Relaxed structures: WN

Films of WN with (10-10) faces were cut to different thicknesses. Each has the bulk's composition, and bare surfaces. The in-plane lattice was held at the bulk's, and all atoms relaxed.

The (10-10) surface of WN (P63/mmc), 4.9 Å film, relaxed in PBEsol (Quantum ESPRESSO):
8
Lattice="2.8235 0 0 0 5.7537 0 0 0 17.0755" pbc="T T F"
N 0 1.436 6.699
N 0 4.313 6.7
W 1.412 2.875 7.3
W 1.412 5.752 7.3
W 0 0.002 9.776
W 0 2.879 9.776
N 1.412 1.44 10.376
N 1.412 4.317 10.377

The (10-10) surface of WN (P63/mmc), 7.3 Å film, relaxed in PBEsol (Quantum ESPRESSO):
12
Lattice="2.8235 0 0 0 5.7537 0 0 0 19.5209" pbc="T T F"
N 0 4.315 6.666
N 0 1.439 6.796
W 1.412 2.89 7.344
W 1.412 5.741 7.345
N 1.412 4.315 8.957
W 0 0 9.76
W 0 2.877 9.76
N 1.412 1.438 10.564
W 1.412 0.012 12.176
W 1.412 2.863 12.176
N 0 4.315 12.725
N 0 1.438 12.855

The (10-10) surface of WN (P63/mmc), 9.8 Å film, relaxed in PBEsol (Quantum ESPRESSO):
16
Lattice="2.8235 0 0 0 5.7537 0 0 0 21.9662" pbc="T T F"
N 0 1.436 6.747
N 0 4.313 6.7
W 1.412 0.003 7.354
W 1.412 2.867 7.355
N 1.412 4.314 8.969
W 0 0.015 9.767
W 0 2.863 9.767
N 1.412 1.438 10.588
N 0 4.316 11.378
W 1.412 2.891 12.199
W 1.412 5.739 12.199
N 0 1.439 12.998
W 0 2.887 14.611
W 0 5.75 14.612
N 1.412 4.318 15.219
N 1.412 1.441 15.266
